Relaxed structures: Fe3Sn

Shear strain was applied to Fe3Sn between [11-20] and [0001]. The strain is the decrease of the right angle between them, in hundredths of a radian. Only the atoms relaxed in the strained cells.

Fe3Sn (P63/mmc), spin-polarized, relaxed in HISS:
{"group": "P6_3/mmc", "cell": {"a": 5.668, "c": 4.285}, "sites": [["Fe", "6h", 0.1499, 0.2998, 0.75], ["Sn", "2c", "1/3", "2/3", 0.25]]}

Fe3Sn (P63/mmc), +1.8% shear strain between [11-20] and [0001], spin-polarized, relaxed in r2SCAN (doubtful: two programs disagree under PBEsol):
{"group": "C2/c", "cell": {"a": 5.482, "b": 9.495, "c": 4.352, "beta": 91.03}, "sites": [["Fe", "4e", 0, 0.151, 0.25], ["Fe", "8f", 0.2258, 0.0752, 0.7477], ["Sn", "4e", 0, 0.3333, 0.75]]}

Fe3Sn (P63/mmc), +1.8% shear strain between [11-20] and [0001], spin-polarized, relaxed in PBEsol (doubtful: two programs disagree under PBEsol):
{"group": "C2/c", "cell": {"a": 5.352, "b": 9.27, "c": 4.254, "beta": 91.03}, "sites": [["Fe", "4e", 0, 0.1521, 0.25], ["Fe", "8f", 0.2279, 0.0759, 0.7489], ["Sn", "4e", 0, 0.3333, 0.75]]}

Fe3Sn (P63/mmc), +1.8% shear strain between [11-20] and [0001], spin-polarized, relaxed in HSE06:
{"group": "C2/c", "cell": {"a": 5.611, "b": 9.718, "c": 4.343, "beta": 91.03}, "sites": [["Fe", "4e", 0, 0.1496, 0.25], ["Fe", "8f", 0.2239, 0.0744, 0.7452], ["Sn", "4e", 0, 0.3332, 0.75]]}

Fe3Sn (P63/mmc), +1.8% shear strain between [11-20] and [0001], spin-polarized, relaxed in HISS:
{"group": "C2/c", "cell": {"a": 5.667, "b": 9.816, "c": 4.286, "beta": 91.03}, "sites": [["Fe", "4e", 0, 0.1526, 0.25], ["Fe", "8f", 0.2317, 0.0756, 0.7515], ["Sn", "4e", 0, 0.3323, 0.75]]}

Fe3Sn (P63/mmc), +3.6% shear strain between [11-20] and [0001], spin-polarized, relaxed in r2SCAN (doubtful: two programs disagree under PBEsol):
{"group": "C2/c", "cell": {"a": 5.483, "b": 9.495, "c": 4.353, "beta": 92.06}, "sites": [["Fe", "4e", 0, 0.152, 0.25], ["Fe", "8f", 0.2253, 0.075, 0.745], ["Sn", "4e", 0, 0.3334, 0.75]]}

Fe3Sn (P63/mmc), +3.6% shear strain between [11-20] and [0001], spin-polarized, relaxed in PBEsol (doubtful: two programs disagree under PBEsol):
{"group": "C2/c", "cell": {"a": 5.353, "b": 9.27, "c": 4.254, "beta": 92.06}, "sites": [["Fe", "4e", 0, 0.1525, 0.25], ["Fe", "8f", 0.2277, 0.0757, 0.7478], ["Sn", "4e", 0, 0.3332, 0.75]]}

Fe3Sn (P63/mmc), +3.6% shear strain between [11-20] and [0001], spin-polarized, relaxed in HSE06:
{"group": "C2/c", "cell": {"a": 5.612, "b": 9.718, "c": 4.343, "beta": 92.06}, "sites": [["Fe", "4e", 0, 0.1507, 0.25], ["Fe", "8f", 0.2233, 0.0739, 0.7417], ["Sn", "4e", 0, 0.3331, 0.75]]}

Fe3Sn (P63/mmc), +3.6% shear strain between [11-20] and [0001], spin-polarized, relaxed in HISS:
{"group": "C2/c", "cell": {"a": 5.668, "b": 9.816, "c": 4.286, "beta": 92.06}, "sites": [["Fe", "4e", 0, 0.1526, 0.25], ["Fe", "8f", 0.2323, 0.0751, 0.7501], ["Sn", "4e", 0, 0.3319, 0.75]]}

Fe3Sn (P63/mmc), +5.4% shear strain between [11-20] and [0001], spin-polarized, relaxed in r2SCAN (doubtful: two programs disagree under PBEsol):
{"group": "C2/c", "cell": {"a": 5.484, "b": 9.495, "c": 4.353, "beta": 93.09}, "sites": [["Fe", "4e", 0, 0.1538, 0.25], ["Fe", "8f", 0.2245, 0.0745, 0.7418], ["Sn", "4e", 0, 0.3334, 0.75]]}

Fe3Sn (P63/mmc), +5.4% shear strain between [11-20] and [0001], spin-polarized, relaxed in PBEsol (doubtful: two programs disagree under PBEsol):
{"group": "C2/c", "cell": {"a": 5.354, "b": 9.27, "c": 4.255, "beta": 93.09}, "sites": [["Fe", "4e", 0, 0.1532, 0.25], ["Fe", "8f", 0.2275, 0.0754, 0.7466], ["Sn", "4e", 0, 0.333, 0.75]]}

Fe3Sn (P63/mmc), +5.4% shear strain between [11-20] and [0001], spin-polarized, relaxed in HSE06:
{"group": "C2/c", "cell": {"a": 5.613, "b": 9.718, "c": 4.344, "beta": 93.09}, "sites": [["Fe", "4e", 0, 0.1526, 0.25], ["Fe", "8f", 0.2225, 0.073, 0.7385], ["Sn", "4e", 0, 0.333, 0.75]]}

Fe3Sn (P63/mmc), +5.4% shear strain between [11-20] and [0001], spin-polarized, relaxed in HISS:
{"group": "C2/c", "cell": {"a": 5.669, "b": 9.816, "c": 4.287, "beta": 93.1}, "sites": [["Fe", "4e", 0, 0.1528, 0.25], ["Fe", "8f", 0.2325, 0.0745, 0.7491], ["Sn", "4e", 0, 0.3313, 0.75]]}
